Monoclinic CoRhAg2Te8 from first principles

This crystal was modelled from RhAgTe4 (P2/m) by replacing 50% of the Rh by Co in an ordered pattern.

Our DFT code relaxed the cell in r2SCAN, with our DFT code's soft PAW datasets, plane waves to 500 eV, Gaussian smearing of 0.1 eV. A copy was also relaxed with the hybrid HSE06 (our DFT code) and PBEsol (our DFT code).

Computing times, on virtual CPUs of a shared AMD EPYC server
Method | k-points | One run
r2SCAN (our DFT code) | 5×5×5 | 90 s on 2 CPUs
PBEsol (our DFT code) | 5×5×5 | 79 s on 1 CPU
MS1 (VASP) | 5×5×5 | not given
r2SCAN+rVV10 (our DFT code) | 5×5×5 | 80 s on 4 CPUs
HSE06 (our DFT code) | 5×5×5 | 1.8 min on 8 CPUs
PBEsol+DMFT (w2dynamics) | 6×6×6 | not given
One run is the wall time to compute the 12-atom cell from scratch, at fixed geometry with those k-points, plus any analysis of its bands, orbitals and charges, which differs between methods. DMFT's k-points and times are for primitive cells, which can have fewer atoms, and one run covers its bands and all the iterations of its loop.

The properties listed below are for a state with no moment on Co. HSE06 tends to make a metal's bands too wide and its moments too large, so a GGA is often nearer to measurement. The density of states is a broadened average over interpolated bands, and can be 20% or more from the value at the Fermi level itself.

Property | Method and value
Formation energy (eV/atom) | r2SCAN gives −0.158, HSE06 gives −0.195, PBEsol gives −0.171
Volume per atom (Å³) | r2SCAN gives 26.53, HSE06 gives 26.30, PBEsol gives 24.60
Bulk modulus (GPa) | PBEsol gives 43
Density of states within 0.4 eV of E_F (states/eV per atom) | r2SCAN gives 0.36, HSE06 gives 0.26, PBEsol gives 0.47
Shear modulus (GPa) | PBEsol gives 25
Debye temperature from elasticity (K) | PBEsol gives 204

It has no band gap in r2SCAN. It has none in HSE06 either. Dynamical mean-field theory (PBEsol+DMFT in w2dynamics; U = 7.3 eV and J = 0.88 eV on Co d; U = 4.5 eV and J = 0.67 eV on Rh d; a static U of 2 eV on Te p) describes the paramagnet at 600 K. Such results depend on U and J, and some true Mott insulators stay metals. The paramagnet is a Fermi liquid. It has a mass enhancement of 1.1 and no large unscreened d moment.

At 0 K, r2SCAN finds no imaginary vibration at the zone centre, though the machine-learned potential SevenNet-0 finds almost no stiffness against one strain.

The crystal is monoclinic (C2/m). Its primitive cell in POSCAR format:
CoRhAg2Te8
1.0
-5.2955 4.0291 -0.0628
5.2955 4.0291 0.0628
-0.0857 4.0291 -7.4623
Co Rh Ag Te
1 1 2 8
Direct
0.5 0.5 0.5
0 0 0.5
0 0 0
0.5 0.5 0
0.1756 0.4518 0.3861
0.6621 0.9383 0.3861
0.8244 0.5482 0.6139
0.3379 0.0617 0.6139
0.2359 0.4566 0.8075
0.7234 0.958 0.8186
0.2766 0.042 0.1814
0.7641 0.5434 0.1925